Relaxed structures: BaSiTeO6

In BaSiTeO6, every Ba atom was replaced by Ca or Sr. Each began in the structure of BaSiTeO6, and the atoms and the lattice relaxed within its symmetry.

BaSiTeO6 (P-6c2), relaxed in r2SCAN+D3(BJ)-ATM (our DFT code):
{"group": "P-6c2", "cell": {"a": 4.972, "c": 11.618}, "sites": [["Ba", "2f", "2/3", "1/3", 0.25], ["O", "12l", 0.0444, 0.3147, 0.0902], ["Si", "2a", 0, 0, 0], ["Te", "2c", "1/3", "2/3", 0]]}

BaSiTeO6 (P-6c2), relaxed in mBEEF (VASP):
{"group": "P-6c2", "cell": {"a": 4.984, "c": 11.688}, "sites": [["Ba", "2f", "2/3", "1/3", 0.25], ["O", "12l", 0.0457, 0.315, 0.0895], ["Si", "2a", 0, 0, 0], ["Te", "2c", "1/3", "2/3", 0]]}

CaSiTeO6 (P-6c2), relaxed in PBEsol (our DFT code):
{"group": "P-6c2", "cell": {"a": 4.919, "c": 10.245}, "sites": [["Ca", "2f", "2/3", "1/3", 0.25], ["O", "12l", 0.0305, 0.3133, 0.1017], ["Si", "2a", 0, 0, 0], ["Te", "2c", "1/3", "2/3", 0]]}

CaSiTeO6 (P-6c2), relaxed in r2SCAN+D3(BJ)-ATM (our DFT code):
{"group": "P-6c2", "cell": {"a": 4.901, "c": 10.225}, "sites": [["Ca", "2f", "2/3", "1/3", 0.25], ["O", "12l", 0.0314, 0.3143, 0.101], ["Si", "2a", 0, 0, 0], ["Te", "2c", "1/3", "2/3", 0]]}

CaSiTeO6 (P-6c2), relaxed in mBEEF (VASP):
{"group": "P-6c2", "cell": {"a": 4.915, "c": 10.39}, "sites": [["Ca", "2f", "2/3", "1/3", 0.25], ["O", "12l", 0.0338, 0.3146, 0.0993], ["Si", "2a", 0, 0, 0], ["Te", "2c", "1/3", "2/3", 0]]}

SrSiTeO6 (P-6c2), relaxed in PBEsol (our DFT code):
{"group": "P-6c2", "cell": {"a": 4.958, "c": 10.836}, "sites": [["O", "12l", 0.0377, 0.3135, 0.0969], ["Si", "2a", 0, 0, 0], ["Sr", "2f", "2/3", "1/3", 0.25], ["Te", "2c", "1/3", "2/3", 0]]}

SrSiTeO6 (P-6c2), relaxed in r2SCAN+D3(BJ)-ATM (our DFT code):
{"group": "P-6c2", "cell": {"a": 4.94, "c": 10.843}, "sites": [["O", "12l", 0.0387, 0.3145, 0.096], ["Si", "2a", 0, 0, 0], ["Sr", "2f", "2/3", "1/3", 0.25], ["Te", "2c", "1/3", "2/3", 0]]}

SrSiTeO6 (P-6c2), relaxed in mBEEF (VASP):
{"group": "P-6c2", "cell": {"a": 4.953, "c": 10.966}, "sites": [["O", "12l", 0.0404, 0.3148, 0.0948], ["Si", "2a", 0, 0, 0], ["Sr", "2f", "2/3", "1/3", 0.25], ["Te", "2c", "1/3", "2/3", 0]]}

SrSiTeO6 (P-6c2), held on the lattice of BaSiTeO6, relaxed in r2SCAN (our DFT code):
{"group": "P-6c2", "cell": {"a": 4.98, "c": 11.665}, "sites": [["O", "12l", 0.0385, 0.315, 0.0902], ["Si", "2a", 0, 0, 0], ["Sr", "2f", "2/3", "1/3", 0.25], ["Te", "2c", "1/3", "2/3", 0]]}

SrSiTeO6 (P-6c2), held on the lattice of BaSiTeO6, relaxed in PBEsol (our DFT code):
{"group": "P-6c2", "cell": {"a": 4.991, "c": 11.555}, "sites": [["O", "12l", 0.0375, 0.3139, 0.0917], ["Si", "2a", 0, 0, 0], ["Sr", "2f", "2/3", "1/3", 0.25], ["Te", "2c", "1/3", "2/3", 0]]}

SrSiTeO6 (P-6c2), held on the lattice of BaSiTeO6, relaxed in r2SCAN+D3(BJ)-ATM (our DFT code):
{"group": "P-6c2", "cell": {"a": 4.972, "c": 11.618}, "sites": [["O", "12l", 0.0382, 0.3149, 0.0905], ["Si", "2a", 0, 0, 0], ["Sr", "2f", "2/3", "1/3", 0.25], ["Te", "2c", "1/3", "2/3", 0]]}

SrSiTeO6 (P-6c2), held on the lattice of BaSiTeO6, relaxed in mBEEF (VASP):
{"group": "P-6c2", "cell": {"a": 4.984, "c": 11.689}, "sites": [["O", "12l", 0.0405, 0.3151, 0.0898], ["Si", "2a", 0, 0, 0], ["Sr", "2f", "2/3", "1/3", 0.25], ["Te", "2c", "1/3", "2/3", 0]]}
